Relaxed structures: In6As5Sb

Films of In6As5Sb with (010) faces were cut to different thicknesses. Each has the bulk's composition, and bare surfaces. Indices refer to the conventional cell of the ordered crystal (Cm). On the cubic axes of the simpler crystal in which As and Sb aren't told apart, (010) is of the type {110}. The in-plane lattice was held at the bulk's, and all atoms relaxed.

The (010) surface of In6As5Sb (Cm), 6.5 Å film, relaxed in PBEsol (GPAW):
12
Lattice="7.5291 -0.0001 0 -2.5029 7.0956 0 0 0 17.59" pbc="T T F"
As 6.67 2.413 6.368
As 1.626 5.921 6.367
In 3.95 6.968 6.931
In 1.497 3.378 7.037
As 3.127 2.227 8.795
In 5.691 2.974 8.795
Sb -1.887 5.773 8.795
In 0.77 6.656 8.795
In 1.497 3.378 10.553
In 3.95 6.968 10.659
As 6.67 2.413 11.222
As 1.626 5.921 11.223

The (010) surface of In6As5Sb (Cm), 13.1 Å film, relaxed in PBEsol (GPAW):
24
Lattice="7.5291 -0.0001 0 -2.5029 7.0956 0 0 0 24.1298" pbc="T T F"
As 6.638 2.434 6.314
As 1.585 5.949 6.377
In 3.869 7.033 7.027
In 1.394 3.44 7.153
In 5.54 3.077 8.637
In 0.63 6.756 8.714
As 3.028 2.295 8.855
Sb -1.989 5.844 8.877
As -0.76 2.318 10.875
In 1.747 3.195 11.029
As 1.756 5.859 10.964
In 4.222 6.791 11.17
In 5.473 3.243 12.959
In 0.495 6.743 13.101
As 3.007 2.311 13.166
As -2.012 5.865 13.255
Sb -0.738 2.297 15.253
As 1.777 5.842 15.274
In 1.882 3.208 15.416
In 4.289 6.625 15.493
In 0.142 6.988 16.977
In 5.121 3.485 17.103
As 2.836 2.401 17.752
As 5.387 5.982 17.816

The (010) surface of In6As5Sb (Cm), 19.6 Å film, relaxed in PBEsol (GPAW):
36
Lattice="7.5291 -0.0001 0 -2.5029 7.0956 0 0 0 30.6696" pbc="T T F"
As 6.606 2.462 6.331
As 1.547 5.969 6.391
In 3.836 7.055 7.009
In 1.369 3.458 7.158
In 5.519 3.092 8.666
In 0.609 6.77 8.741
Sb -2.014 5.862 8.843
As 3.004 2.31 8.859
As -0.787 2.34 10.909
In 1.722 3.215 11.024
As 1.723 5.878 10.997
In 4.191 6.808 11.12
In 5.459 3.251 13.017
As 2.994 2.319 13.149
As -2.022 5.874 13.181
In 0.475 6.758 13.158
Sb -0.796 2.339 15.335
In 1.828 3.247 15.335
As 1.724 5.877 15.335
In 4.233 6.662 15.335
As 2.994 2.319 17.52
As -2.022 5.874 17.489
In 0.475 6.758 17.512
In 5.459 3.251 17.652
In 4.191 6.808 19.55
In 1.722 3.215 19.646
As 1.723 5.878 19.672
As -0.787 2.34 19.761
As 3.004 2.31 21.811
Sb -2.014 5.862 21.827
In 0.609 6.77 21.929
In 5.519 3.092 22.003
In 1.369 3.458 23.511
In 3.836 7.055 23.66
As 6.606 2.462 24.339
As 1.547 5.969 24.278
